Relaxed structures: LaOs4As12

One point defect at a time was put into LaOs4As12: Os-on-As antisite; As interstitial. The perfect cell has 34 atoms. Its lattice was held, and the atoms relaxed.

LaOs4As12 (Im-3), relaxed in PBEsol (VASP):
{"group": "Im-3", "cell": {"a": 8.542}, "sites": [["As", "24g", 0, 0.1501, 0.3485], ["La", "2a", 0, 0, 0], ["Os", "8c", 0.25, 0.25, 0.25]]}

A neutral Os-on-As antisite in LaOs4As12 (Im-3), 34-atom cell, relaxed in PBEsol (VASP):
34
Lattice="0 8.542 0 8.542 0 0 0 0 -8.542" pbc="T T T"
La 8.499 0 -8.479
As 2.994 1.285 -8.539
As 2.994 7.257 -8.539
As 0.003 2.973 -7.253
As 2.998 4.271 -7.269
As 0.003 5.569 -7.253
As 5.597 4.271 -7.246
Os 2.129 2.115 -6.401
Os 6.402 2.129 -6.417
Os 2.129 6.427 -6.401
Os 6.402 6.413 -6.417
As 4.271 1.291 -5.558
As 4.271 7.251 -5.558
As 1.281 0 -5.547
As 7.268 0 -5.546
La 4.276 4.271 -4.393
As 1.274 2.998 -4.296
As 7.228 2.989 -4.275
As 1.274 5.544 -4.296
As 7.228 5.553 -4.275
As 7.295 0 -2.951
As 4.272 1.296 -3.027
As 4.272 7.246 -3.027
As 1.311 0 -2.913
Os 6.404 2.124 -2.14
Os 2.183 2.282 -2.127
Os 2.183 6.26 -2.127
Os 6.404 6.418 -2.14
As 8.502 2.987 -1.271
As 5.463 4.271 -1.325
As 8.502 5.555 -1.271
Os 3.037 4.271 -1.182
As 5.567 1.271 -0.012
As 5.567 7.271 -0.012

A neutral As interstitial in LaOs4As12 (Im-3), 34-atom cell, relaxed in PBEsol (VASP):
35
Lattice="0 8.542 0 8.542 0 0 0 0 -8.542" pbc="T T T"
As 2.995 7.271 -8.496
As 5.547 7.271 -8.496
As 0 6.594 -7.645
As 0 2.682 -7.394
As 3.005 4.226 -7.256
As 5.537 4.226 -7.256
Os 2.158 2.081 -6.418
Os 6.384 2.081 -6.418
Os 2.127 6.325 -6.359
Os 6.415 6.325 -6.359
As 0 4.755 -6.269
As 1.269 8.519 -5.594
As 7.273 8.519 -5.594
As 4.271 1.261 -5.543
As 4.271 7.175 -5.509
As 1.318 2.954 -4.278
As 7.224 2.954 -4.278
La 4.271 4.197 -4.286
As 1.369 5.529 -4.145
As 7.173 5.529 -4.145
As 1.341 0.008 -3.082
As 7.201 0.008 -3.082
As 4.271 1.294 -2.989
As 4.271 7.266 -2.956
Os 2.136 2.156 -2.147
Os 6.406 2.156 -2.147
Os 2.156 6.448 -2.094
Os 6.386 6.448 -2.094
As 0 3.134 -1.365
As 3 4.282 -1.293
As 5.542 4.282 -1.293
As 0 5.657 -1.333
La 0 0.372 -0.568
As 2.999 1.261 -0.01
As 5.543 1.261 -0.01
